Relaxed structures: TiSiO4

In TiSiO4, one Ti atom in 4 was replaced by Al, V or Zr. All runs used one cell of 24 atoms, in which the atoms and the lattice relaxed.

V substituting for Ti in TiSiO4 (Pnc2), 1 in 4, spin-polarized, relaxed in PBE (Quantum ESPRESSO):
24
Lattice="-4.7846 4.3938 0 4.7536 4.3603 0 0.0155 -4.3771 -5.2133" pbc="T T T"
O 1.491 -0.895 -4.569
O -1.475 0.911 -4.557
O 3.278 0.878 -4.569
O 1.46 3.466 -4.557
Si 0.009 0.014 -4.421
Si -0.024 4.363 -4.421
Ti -2.407 2.181 -3.561
Ti 2.392 2.196 -3.561
O -0.724 -1.133 -3.201
O -4.045 1.149 -3.201
O 0.743 1.144 -3.176
O -0.759 3.233 -3.176
O -3.292 3.1 -1.963
O -1.508 5.671 -1.963
O -1.498 1.266 -1.919
O 1.482 3.111 -1.919
Si -0.008 2.189 -1.799
Si -0.023 6.566 -1.81
Ti -2.4 4.385 -0.956
V 2.369 4.369 -0.908
O 0.745 1.055 -0.576
O -0.761 3.322 -0.576
O 4.019 3.309 -0.6
O 0.719 5.428 -0.6

Zr substituting for Ti in TiSiO4 (Pnc2), 1 in 4, relaxed in PBE (Quantum ESPRESSO):
24
Lattice="-4.7557 4.4377 0 4.8386 4.5276 0 -0.0415 -4.4827 -5.2308" pbc="T T T"
O 1.438 -0.917 -4.567
O -1.515 0.906 -4.57
O 3.359 0.962 -4.567
O 1.557 3.576 -4.57
Si -0.038 0.001 -4.405
Si 0.079 4.482 -4.405
Ti 2.383 2.203 -3.594
Ti -2.341 2.28 -3.594
O 0.754 1.13 -3.209
O -0.712 3.352 -3.209
O -0.821 -1.152 -3.135
O -3.976 1.107 -3.135
O -1.426 1.427 -2.012
O -3.289 3.138 -1.955
O 1.467 3.055 -2.012
O -1.425 5.783 -1.955
Si 0.021 2.241 -1.799
Si 0.062 6.724 -1.784
Zr 2.44 4.505 -1.093
Ti -2.357 4.46 -0.988
O 0.753 1.067 -0.565
O -0.712 3.416 -0.565
O 4.13 3.41 -0.542
O 0.75 5.6 -0.542
